Relaxed structures: Co2PtPd

A uniaxial stress strained Co2PtPd along [001]. Positive strain is tensile. The atoms and the rest of the lattice relaxed, so that the only stress is the imposed one.

Co2PtPd (P4/mmm), -1% uniaxial strain along [001], spin-polarized, relaxed in PBEsol (VASP) (doubtful):
{"group": "P4/mmm", "cell": {"a": 2.654, "c": 14.489}, "sites": [["Co", "1a", 0, 0, 0], ["Co", "1b", 0, 0, 0.5], ["Co", "2g", 0, 0, 0.2495], ["Pd", "2h", 0.5, 0.5, 0.1241], ["Pt", "2h", 0.5, 0.5, 0.3741]]}

Co2PtPd (P4/mmm), -0.5% uniaxial strain along [001], spin-polarized, relaxed in PBEsol (VASP) (doubtful):
{"group": "P4/mmm", "cell": {"a": 2.649, "c": 14.562}, "sites": [["Co", "1a", 0, 0, 0], ["Co", "1b", 0, 0, 0.5], ["Co", "2g", 0, 0, 0.2496], ["Pd", "2h", 0.5, 0.5, 0.1242], ["Pt", "2h", 0.5, 0.5, 0.3742]]}

Co2PtPd (P4/mmm), +0.5% uniaxial strain along [001], spin-polarized, relaxed in PBEsol (VASP) (doubtful):
{"group": "P4/mmm", "cell": {"a": 2.641, "c": 14.709}, "sites": [["Co", "1a", 0, 0, 0], ["Co", "1b", 0, 0, 0.5], ["Co", "2g", 0, 0, 0.2497], ["Pd", "2h", 0.5, 0.5, 0.1243], ["Pt", "2h", 0.5, 0.5, 0.3743]]}

Co2PtPd (P4/mmm), +1% uniaxial strain along [001], spin-polarized, relaxed in PBEsol (VASP) (doubtful):
{"group": "P4/mmm", "cell": {"a": 2.637, "c": 14.782}, "sites": [["Co", "1a", 0, 0, 0], ["Co", "1b", 0, 0, 0.5], ["Co", "2g", 0, 0, 0.2498], ["Pd", "2h", 0.5, 0.5, 0.1243], ["Pt", "2h", 0.5, 0.5, 0.3743]]}

Co2PtPd (P4/mmm), +1% uniaxial strain along [001], other dimensions held, spin-polarized, relaxed in PBEsol (VASP) (doubtful):
{"group": "P4/mmm", "cell": {"a": 2.645, "c": 14.782}, "sites": [["Co", "1a", 0, 0, 0], ["Co", "1b", 0, 0, 0.5], ["Co", "2g", 0, 0, 0.2499], ["Pd", "2h", 0.5, 0.5, 0.1243], ["Pt", "2h", 0.5, 0.5, 0.3743]]}
